Computed properties of LaNbSe4 (P-4m2)

This crystal was derived from YNbSe4 (P-4m2; itself made from ZrO2 by substitution) by replacing Y by La.

Method
We optimised the atoms and lattice with plane-wave PBEsol in VASP, keeping the symmetry.

Computing times, on virtual CPUs of a shared server
Method | k-points | One run
PBEsol (VASP) | 9×9×6 | 2.5 min on 1 CPU
One run is the wall time to compute the 6-atom cell from scratch, at fixed geometry with those k-points, plus any analysis of its bands, orbitals and charges, which differs between methods.

A machine-learned potential finds that this structure, once disturbed, distorts and gains at least 169 meV per atom. The density of states is a broadened average over interpolated bands, and can be 20% or more from the value at the Fermi level itself.

Structure
The crystal is tetragonal (P-4m2). Its primitive cell in extended XYZ format, in Å:
6
Lattice="4.6035 0 0 0 4.6035 0 0 0 7.0795" pbc="T T T"
Se 0 2.302 1.791
Se 0 2.302 5.847
Se 2.302 0 5.288
Se 2.302 0 1.232
La 2.302 2.302 3.54
Nb 0 0 0

Properties
Formation energy (eV/atom): PBEsol gives −0.935
Volume per atom (Å³): PBEsol gives 25.00
Density of states at E_F (states/eV per atom): PBEsol gives 0.29

It has no band gap in PBEsol, and the states at the Fermi level are mainly Se p and Nb d.

Stability
The machine-learned potential MACE-MPA-0 relaxes the crystal into a higher symmetry, or very nearly so.